Relaxed structures: In4AsP3

In In4AsP3, a fraction x of the P atoms was replaced by N. Every composition used one cell of 8 atoms with 3 of these sites, and the atoms and the lattice relaxed.

In4AsP3 (P-43m), relaxed in r2SCAN+rVV10 (VASP):
{"group": "P-43m", "cell": {"a": 5.935}, "sites": [["As", "1b", 0.5, 0.5, 0.5], ["In", "4e", 0.2461, 0.2461, 0.2461], ["P", "3d", 0, 0, 0.5]]}

In4AsP2N (P-42m), relaxed in LDA (CP2K):
{"group": "P-42m", "cell": {"a": 5.673, "c": 5.658}, "sites": [["As", "1a", 0, 0, 0], ["In", "4n", 0.2753, 0.2753, 0.2322], ["N", "1d", 0.5, 0.5, 0], ["P", "2f", 0, 0.5, 0.5]]}

In4AsPN2 (P-42m), relaxed in PBEsol (VASP):
{"group": "P-42m", "cell": {"a": 5.482, "c": 5.478}, "sites": [["As", "1d", 0.5, 0.5, 0], ["In", "4n", 0.2464, 0.2464, 0.704], ["N", "2f", 0, 0.5, 0.5], ["P", "1a", 0, 0, 0]]}

In4AsPN2 (P-42m), relaxed in r2SCAN+rVV10 (VASP):
{"group": "P-42m", "cell": {"a": 5.496, "c": 5.458}, "sites": [["As", "1d", 0.5, 0.5, 0], ["In", "4n", 0.2466, 0.2466, 0.7043], ["N", "2f", 0, 0.5, 0.5], ["P", "1a", 0, 0, 0]]}

In4AsN3 (P-43m), relaxed in r2SCAN+rVV10 (VASP):
{"group": "P-43m", "cell": {"a": 5.264}, "sites": [["As", "1b", 0.5, 0.5, 0.5], ["In", "4e", 0.2272, 0.2272, 0.2272], ["N", "3d", 0, 0, 0.5]]}

In4AsN3 (P-43m), relaxed in LDA (CP2K):
{"group": "P-43m", "cell": {"a": 5.231}, "sites": [["As", "1b", 0.5, 0.5, 0.5], ["In", "4e", 0.227, 0.227, 0.227], ["N", "3d", 0, 0, 0.5]]}
